Relaxed structures: NbCo3

The outermost plane of Co on both faces of a (0001) film of NbCo3 was replaced by Cu, Rh or Ir. The film has 28 atoms in its cell. They relaxed, at the in-plane lattice that an earlier step gave it.

A (0001) film of NbCo3, about 14 Å thick, spin-polarized, relaxed in PBEsol:
28
Lattice="5.0921 0 0 -2.5461 4.4099 0 0 0 25.3295" pbc="T T F"
Co 0 1.456 6.523
Co -1.285 3.682 6.523
Co 1.285 3.682 6.523
Nb 2.546 1.47 6.573
Co 1.219 0.704 8.516
Co 3.873 0.704 8.516
Co 2.546 3.002 8.516
Nb 0 2.94 8.612
Co 0 1.384 10.621
Nb 2.546 1.47 10.568
Co -1.347 3.718 10.621
Co 1.347 3.718 10.621
Co 1.273 0.735 12.665
Co 3.819 0.735 12.665
Nb 0 2.94 12.665
Co 2.546 2.94 12.665
Co 2.546 0.086 14.709
Co 1.347 2.162 14.709
Co 3.745 2.162 14.709
Nb 0 0 14.762
Nb 0 2.94 16.717
Co 1.327 0.766 16.813
Co 3.765 0.766 16.813
Co 2.546 2.878 16.813
Nb 0 0 18.756
Co 2.546 0.014 18.806
Co 1.285 2.198 18.806
Co 3.807 2.198 18.806

A (0001) film of NbCo3, about 14 Å thick, spin-polarized, relaxed in r2SCAN (doubtful):
28
Lattice="5.0921 0 0 -2.5461 4.4099 0 0 0 25.3295" pbc="T T F"
Co 0 1.453 6.42
Nb 2.546 1.47 6.45
Co -1.288 3.683 6.42
Co 1.288 3.683 6.42
Co 1.228 0.709 8.436
Co 3.865 0.709 8.436
Co 2.546 2.992 8.436
Nb 0 2.94 8.603
Nb 2.546 1.47 10.54
Co 0 1.395 10.584
Co -1.338 3.712 10.584
Co 1.338 3.712 10.584
Co 1.273 0.735 12.665
Co 3.819 0.735 12.665
Nb 0 2.94 12.665
Co 2.546 2.94 12.665
Co 2.546 0.075 14.745
Co 1.338 2.167 14.745
Co 3.754 2.167 14.745
Nb 0 0 14.789
Nb 0 2.94 16.727
Co 1.319 0.761 16.894
Co 3.774 0.761 16.894
Co 2.546 2.887 16.894
Nb 0 0 18.88
Co 2.546 0.017 18.909
Co 1.288 2.196 18.909
Co 3.804 2.196 18.909

A (0001) film of NbCo3, about 14 Å thick, with Cu for the outermost Co, spin-polarized, relaxed in PBEsol:
28
Lattice="5.0921 0 0 -2.5461 4.4099 0 0 0 25.2822" pbc="T T F"
Cu 0 1.457 6.35
Cu -1.285 3.682 6.35
Cu 1.285 3.682 6.35
Nb 2.546 1.47 6.676
Co 1.215 0.701 8.477
Co 3.877 0.701 8.477
Co 2.546 3.007 8.477
Nb 0 2.94 8.633
Nb 2.546 1.47 10.54
Co 0 1.401 10.584
Co -1.333 3.71 10.584
Co 1.333 3.71 10.584
Co 1.273 0.735 12.641
Co 3.819 0.735 12.641
Nb 0 2.94 12.641
Co 2.546 2.94 12.641
Nb 0 0 14.742
Co 2.546 0.069 14.698
Co 1.333 2.17 14.698
Co 3.759 2.17 14.698
Nb 0 2.94 16.649
Co 1.331 0.769 16.805
Co 3.761 0.769 16.805
Co 2.546 2.873 16.805
Nb 0 0 18.606
Cu 2.546 0.013 18.932
Cu 1.285 2.198 18.932
Cu 3.807 2.198 18.932

A (0001) film of NbCo3, about 14 Å thick, with Cu for the outermost Co, spin-polarized, relaxed in r2SCAN (doubtful):
28
Lattice="5.0921 0 0 -2.5461 4.4099 0 0 0 25.2822" pbc="T T F"
Cu 0 1.445 6.264
Cu -1.295 3.688 6.264
Cu 1.295 3.688 6.264
Nb 2.546 1.47 6.621
Co 1.211 0.699 8.45
Co 3.881 0.699 8.45
Nb 0 2.94 8.548
Co 2.546 3.012 8.45
Nb 2.546 1.47 10.522
Co 0 1.402 10.553
Co -1.332 3.709 10.553
Co 1.332 3.709 10.553
Co 1.273 0.735 12.641
Co 3.819 0.735 12.641
Nb 0 2.94 12.641
Co 2.546 2.94 12.641
Co 2.546 0.068 14.729
Co 1.332 2.171 14.729
Co 3.76 2.171 14.729
Nb 0 0 14.76
Nb 0 2.94 16.734
Co 1.335 0.771 16.832
Co 3.757 0.771 16.832
Co 2.546 2.868 16.832
Nb 0 0 18.661
Cu 2.546 0.025 19.018
Cu 1.295 2.192 19.018
Cu 3.797 2.192 19.018

A (0001) film of NbCo3, about 14 Å thick, with Rh for the outermost Co, relaxed in PBEsol (doubtful: the result may have an error that comes from the set-up or the analysis):
28
Lattice="5.0921 0 0 -2.5461 4.4099 0 0 0 25.2822" pbc="T T F"
Rh 0 1.472 6.356
Rh -1.272 3.674 6.356
Rh 1.272 3.674 6.356
Nb 2.546 1.47 6.554
Co 1.212 0.7 8.525
Co 3.88 0.7 8.525
Co 2.546 3.01 8.525
Nb 0 2.94 8.564
Nb 2.546 1.47 10.536
Co 0 1.39 10.601
Co -1.343 3.715 10.601
Co 1.343 3.715 10.601
Co 1.273 0.735 12.641
Co 3.819 0.735 12.641
Nb 0 2.94 12.641
Co 2.546 2.94 12.641
Nb 0 0 14.746
Co 2.546 0.08 14.682
Co 1.343 2.165 14.682
Co 3.75 2.165 14.682
Nb 0 2.94 16.718
Co 1.334 0.77 16.757
Co 3.758 0.77 16.757
Co 2.546 2.87 16.757
Nb 0 0 18.728
Rh -1.272 2.206 18.926
Rh 1.272 2.206 18.926
Rh 0 4.408 18.926

A (0001) film of NbCo3, about 14 Å thick, with Rh for the outermost Co, relaxed in r2SCAN (doubtful: the result may have an error that comes from the set-up or the analysis):
28
Lattice="5.0921 0 0 -2.5461 4.4099 0 0 0 25.2822" pbc="T T F"
Rh 0 1.472 6.307
Rh -1.271 3.674 6.307
Rh 1.271 3.674 6.307
Nb 2.546 1.47 6.524
Co 1.209 0.698 8.505
Co 3.883 0.698 8.505
Nb 0 2.94 8.528
Co 2.546 3.014 8.505
Nb 2.546 1.47 10.522
Co 0 1.39 10.591
Co -1.342 3.715 10.591
Co 1.342 3.715 10.591
Co 1.273 0.735 12.641
Co 3.819 0.735 12.641
Nb 0 2.94 12.641
Co 2.546 2.94 12.641
Co 2.546 0.08 14.691
Co 1.342 2.165 14.691
Co 3.75 2.165 14.691
Nb 0 0 14.76
Co 1.337 0.772 16.777
Co 3.755 0.772 16.777
Nb 0 2.94 16.754
Co 2.546 2.866 16.777
Nb 0 0 18.758
Rh -1.271 2.206 18.975
Rh 1.271 2.206 18.975
Rh 0 4.408 18.975

A (0001) film of NbCo3, about 14 Å thick, with Ir for the outermost Co, relaxed in PBEsol (doubtful: the result may have an error that comes from the set-up or the analysis):
28
Lattice="5.0921 0 0 -2.5461 4.4099 0 0 0 25.2822" pbc="T T F"
Ir 0 1.479 6.374
Nb 2.546 1.47 6.441
Ir -1.265 3.67 6.374
Ir 1.265 3.67 6.374
Co 1.217 0.703 8.507
Co 3.875 0.703 8.507
Co 2.546 3.005 8.507
Nb 0 2.94 8.605
Nb 2.546 1.47 10.528
Co 0 1.379 10.601
Co -1.352 3.72 10.601
Co 1.352 3.72 10.601
Co 1.273 0.735 12.641
Co 3.819 0.735 12.641
Nb 0 2.94 12.641
Co 2.546 2.94 12.641
Co 2.546 0.091 14.681
Co 1.352 2.16 14.681
Co 3.741 2.16 14.681
Nb 0 0 14.754
Nb 0 2.94 16.677
Co 1.329 0.767 16.775
Co 3.763 0.767 16.775
Co 2.546 2.875 16.775
Nb 0 0 18.842
Ir -1.265 2.209 18.908
Ir 1.265 2.209 18.908
Ir 0 4.401 18.908

A (0001) film of NbCo3, about 14 Å thick, with Ir for the outermost Co, relaxed in r2SCAN (doubtful: the result may have an error that comes from the set-up or the analysis):
28
Lattice="5.0921 0 0 -2.5461 4.4099 0 0 0 25.2822" pbc="T T F"
Ir 0 1.48 6.335
Ir -1.265 3.67 6.335
Ir 1.265 3.67 6.335
Nb 2.546 1.47 6.4
Co 1.213 0.701 8.486
Co 3.879 0.701 8.486
Co 2.546 3.009 8.486
Nb 0 2.94 8.573
Nb 2.546 1.47 10.513
Co 0 1.38 10.59
Co -1.351 3.72 10.59
Co 1.351 3.72 10.59
Co 1.273 0.735 12.641
Co 3.819 0.735 12.641
Nb 0 2.94 12.641
Co 2.546 2.94 12.641
Co 2.546 0.09 14.692
Co 1.351 2.16 14.692
Co 3.742 2.16 14.692
Nb 0 0 14.769
Nb 0 2.94 16.71
Co 1.333 0.769 16.797
Co 3.759 0.769 16.797
Co 2.546 2.871 16.797
Nb 0 0 18.882
Ir -1.265 2.21 18.947
Ir 1.265 2.21 18.947
Ir 0 4.4 18.947
